MgMn6Ga2Sn4 (P6/mmm)

The starting structure is that of MgMn6Sn6 (P6/mmm), with the Sn on one of its sites replaced by Ga.

Method
VASP relaxed the atoms and the lattice in PBE, with PBE PAW potentials (Mg, Mn_pv, Ga_d, Sn_d), a 520 eV cutoff, Gaussian smearing of 0.1 eV and 6×6×3 k-points along the computed cell's own vectors. The spins are collinear and spin–orbit coupling is left out, so no moment has an orbital part. An atom's moment is the part within a sphere round it, so the atoms' moments needn't add up to the cell's. In a test, such moments on V to Ni lay typically 0.2 to 0.4 μB from measured ordered moments. In a test, a search of spin orders like the one below ended with antiparallel spins for three in four known antiferromagnets, and with parallel ones for seven in eight ferromagnets.

Computing times, on virtual CPUs of a shared Intel Xeon server
Method | k-points | Work | Runs | Total CPU time
PBE (VASP) | 6×6×3 | 1 cell of 13 atoms, relaxed | 6 | 3.4 h
A total includes any relaxation, mostly from another method's geometry, and further runs for band edges, spin states, other properties or references, whose cells and meshes can differ.

The PBE formation energy is against the pure elements, each relaxed by the same method, and has no fitted corrections. In a test on known compounds, such values lay typically 0.05 eV per atom from measured enthalpies, and over 0.18 in one case of ten. It doesn't show whether the crystal is stable against other compounds.

Structure
The crystal is hexagonal (P6/mmm). Its 13-atom cell in POSCAR format:
MgMn6Ga2Sn4
1.0
5.3586 0 0
-2.6793 4.6407 0
0 0 8.7705
Mg Mn Ga Sn
1 6 2 4
Direct
0 0 0
0 0.5 0.2367
0 0.5 0.7633
0.5 0.5 0.2367
0.5 0.5 0.7633
0.5 0 0.2367
0.5 0 0.7633
0.6667 0.3333 0
0.3333 0.6667 0
0 0 0.3215
0 0 0.6785
0.6667 0.3333 0.5
0.3333 0.6667 0.5

Spin moments in μB, in the same order of atoms:
PBE: −0.03 2.53 2.53 2.53 2.53 2.53 2.53 −0.11 −0.11 −0.13 −0.13 −0.11 −0.11

Results
Property | Method and value
Net spin moment of the 13-atom cell | PBE gives 14.68 μB
Formation energy | PBE gives −0.032 eV/atom
Volume | PBE gives 16.78 Å³ per atom

In PBE the state given has parallel spins, and no gap or one of under 0.1 eV. Its spins started with sizes of 4 μB on Mn. The crystal was first relaxed from a start with parallel spins, and two other patterns of signs were then tried at that geometry. The first state is the one given. The nearest other had antiparallel spins that cancel, and lay 19 meV per atom of Mn above it. An order that wasn't tried may lie lower. The relaxation kept the symmetry of the atoms and their starting spins. Any distortions of under 0.02 Å were then averaged out.